Cubic BaNiAs from first principles

The starting structure is that of BaPtP (P213), with Pt replaced by Ni, and P replaced by As.

Method
VASP relaxed the atoms and the lattice in PBE, with PBE PAW potentials (Ni_pv, As, Ba_sv_GW), a 520 eV cutoff, Gaussian smearing of 0.1 eV and 4×4×4 k-points along the computed cell's own vectors. The spins are collinear and spin–orbit coupling is left out, so no moment has an orbital part. An atom's moment is the part within a sphere round it, so the atoms' moments needn't add up to the cell's.

Computing times, on virtual CPUs of a shared Intel Xeon server
Method | k-points | Work | Runs | Total CPU time
PBE (VASP) | 4×4×4 | 1 cell of 12 atoms, relaxed | 5 | 4.6 h
A total includes any relaxation, mostly from another method's geometry, and further runs for band edges, spin states, other properties or references, whose cells and meshes can differ.

The PBE formation energy is against the pure elements, each relaxed by the same method, and has no fitted corrections. In a test on known compounds, such values lay typically 0.05 eV per atom from measured enthalpies, and over 0.18 in one case of ten. It doesn't show whether the crystal is stable against other compounds.

Structure
The crystal is cubic, P213 (No. 198), with a = 6.562 Å. These and the sites are of the conventional cell, and the computed one has 12 atoms.

Element | Site | Position | Spin moment in PBE (μB)
Ni | 4a | 0.1499, 0.3501, 0.6499 | 0.00
As | 4a | 0.4109, 0.4109, 0.4109 | 0.00
Ba | 4a | 0.1249, 0.1249, 0.1249 | 0.00

Results
Net spin moment of the 12-atom cell: PBE gives 0.00 μB
Formation energy: PBE gives −0.753 eV/atom
Volume: PBE gives 23.55 Å³ per atom

In PBE the state given has no atom with a moment of 0.1 μB or more, and no gap or one of under 0.1 eV. Its spins started with sizes of 1.5 μB on Ni. The crystal was first relaxed from a start with parallel spins, and two other patterns of signs were then tried at that geometry. Both ended with much the same moments as the first. An order that wasn't tried may lie lower. The relaxation kept the symmetry of the atoms and their starting spins. Any distortions of under 0.02 Å were then averaged out.